Relaxed structures: OsSbTe

One point defect at a time was put into OsSbTe: Te-on-Sb antisite; Os vacancy. The perfect cell has 36 atoms. Its lattice was held, and the atoms relaxed.

OsSbTe (P21/c), relaxed in r2SCAN:
{"group": "P2_1/c", "cell": {"a": 6.663, "b": 6.565, "c": 6.734, "beta": 113.63}, "sites": [["Os", "4e", 0.2238, 0.5008, 0.7051], ["Sb", "4e", 0.3598, 0.6392, 0.1153], ["Te", "4e", 0.1534, 0.1345, 0.8179]]}

A neutral Te-on-Sb antisite in OsSbTe (P21/c), 36-atom cell, relaxed in r2SCAN:
36
Lattice="6.6628 6.5647 -0.0034 2.6962 -6.5647 -6.1705 -3.9666 6.5647 -6.1671" pbc="T T T"
Te 3.881 5.691 -11.233
Os -0.331 0.006 -11.067
Os 3.091 3.283 -10.536
Te -1.146 2.356 -10.34
Sb 1.967 0.904 -9.972
Sb 6.132 5.647 -8.543
Sb -0.528 5.658 -8.519
Te 2.538 -2.404 -8.163
Te 2.535 4.166 -8.129
Os -1.672 3.294 -7.989
Os 4.979 3.293 -7.984
Os 1.752 0.004 -7.458
Os 1.765 6.574 -7.442
Te 4.204 0.888 -7.284
Te 4.216 7.445 -7.281
Sb 0.611 2.363 -6.898
Sb 7.281 2.381 -6.9
Sb 0.646 8.932 -6.885
Sb -1.896 4.197 -5.462
Sb 4.776 4.19 -5.451
Te 4.769 -2.382 -5.438
Te 1.18 -0.874 -5.064
Te 1.176 5.672 -5.061
Os 3.654 -0.018 -4.88
Os 3.631 6.553 -4.892
Os 0.368 3.268 -4.4
Os 7.075 3.28 -4.371
Te 2.842 2.4 -4.181
Te 2.85 8.964 -4.206
Sb -0.745 0.915 -3.808
Sb 5.93 0.92 -3.796
Sb 3.442 5.661 -2.368
Te 6.506 4.175 -1.975
Os 2.338 3.297 -1.756
Os 5.725 6.58 -1.283
Te 1.519 0.886 -1.121

A neutral Te-on-Sb antisite in OsSbTe (P21/c), 36-atom cell, relaxed in PBEsol:
36
Lattice="6.6233 6.5282 -0.0254 2.7006 -6.5282 -6.1284 -3.9227 6.5282 -6.103" pbc="T T T"
Te 3.887 5.656 -11.136
Os -0.291 0.001 -10.988
Os 3.111 3.265 -10.45
Te -1.097 2.34 -10.263
Sb 1.98 0.912 -9.886
Sb -0.491 5.614 -8.458
Sb 6.129 5.607 -8.502
Te 2.538 -2.386 -8.078
Te 2.536 4.145 -8.058
Os -1.639 3.276 -7.921
Os 4.972 3.277 -7.948
Os 1.765 0.006 -7.385
Os 1.778 6.538 -7.373
Te 4.21 0.886 -7.256
Te 4.222 7.407 -7.251
Sb 7.248 2.355 -6.855
Sb 0.624 2.342 -6.826
Sb 0.652 8.874 -6.827
Te 4.769 -2.363 -5.427
Sb -1.853 4.184 -5.413
Sb 4.776 4.18 -5.436
Te 1.186 -0.872 -5.006
Te 1.18 5.64 -5.005
Os 3.654 -0.021 -4.869
Os 3.626 6.517 -4.879
Os 0.396 3.251 -4.33
Os 7.045 3.26 -4.344
Te 2.853 2.38 -4.182
Te 2.857 8.912 -4.195
Sb -0.733 0.92 -3.761
Sb 5.903 0.923 -3.775
Sb 3.435 5.62 -2.374
Te 6.465 4.154 -1.965
Os 2.319 3.279 -1.79
Os 5.695 6.544 -1.277
Te 1.518 0.883 -1.135

A neutral Os vacancy in OsSbTe (P21/c), 36-atom cell, relaxed in r2SCAN:
35
Lattice="6.6628 6.5647 -0.0034 2.6962 -6.5647 -6.1705 -3.9666 6.5647 -6.1671" pbc="T T T"
Te 3.861 5.682 -11.23
Os -0.367 0.016 -11.071
Os 3.098 3.279 -10.526
Te -1.166 2.426 -10.302
Sb 1.936 0.932 -9.973
Sb -0.447 5.689 -8.501
Sb 6.121 5.658 -8.52
Te 2.534 -2.422 -8.153
Te 2.558 4.176 -8.127
Os 4.988 3.28 -7.998
Os 1.789 -0.003 -7.434
Os 1.826 6.614 -7.429
Te 4.237 0.865 -7.284
Te 4.297 7.512 -7.227
Sb 0.691 2.317 -6.898
Sb 7.276 2.352 -6.898
Sb 0.646 8.974 -6.899
Sb 4.747 -2.414 -5.45
Sb 4.753 4.191 -5.474
Sb -1.98 4.25 -5.348
Te 1.172 -0.899 -5.054
Te 1.163 5.701 -5.062
Os 3.634 -0.032 -4.895
Os 3.623 6.548 -4.908
Os 0.326 3.291 -4.4
Os 7.007 3.271 -4.405
Te 2.813 2.388 -4.256
Te 2.834 8.945 -4.194
Sb -0.749 0.897 -3.805
Sb 5.922 0.915 -3.807
Sb 3.454 5.619 -2.375
Te 6.585 4.15 -1.987
Os 2.283 3.275 -1.848
Os 5.754 6.546 -1.281
Te 1.524 0.888 -1.117

A neutral Os vacancy in OsSbTe (P21/c), 36-atom cell, relaxed in PBEsol:
35
Lattice="6.6233 6.5282 -0.0254 2.7006 -6.5282 -6.1284 -3.9227 6.5282 -6.103" pbc="T T T"
Te 3.866 5.648 -11.137
Os -0.334 0.02 -10.99
Os 3.117 3.26 -10.44
Te -1.116 2.409 -10.189
Sb 1.949 0.938 -9.89
Sb 6.117 5.617 -8.48
Sb -0.42 5.629 -8.431
Te 2.538 -2.406 -8.084
Te 2.562 4.158 -8.057
Os 4.984 3.263 -7.958
Os 1.8 -0.002 -7.369
Os 1.841 6.58 -7.364
Te 4.243 0.862 -7.251
Te 4.299 7.487 -7.198
Sb 0.681 2.306 -6.852
Sb 7.254 2.327 -6.854
Sb 0.661 8.919 -6.84
Sb 4.748 4.175 -5.451
Sb 4.741 -2.396 -5.429
Sb -1.944 4.233 -5.331
Te 1.172 -0.897 -5.004
Te 1.166 5.667 -5.01
Os 3.624 -0.036 -4.878
Os 3.619 6.513 -4.892
Os 6.982 3.249 -4.377
Os 0.342 3.272 -4.358
Te 2.812 2.37 -4.25
Te 2.84 8.895 -4.183
Sb -0.734 0.903 -3.762
Sb 5.888 0.918 -3.788
Sb 3.455 5.576 -2.374
Te 6.574 4.128 -1.969
Os 2.276 3.259 -1.855
Os 5.732 6.508 -1.275
Te 1.531 0.887 -1.125
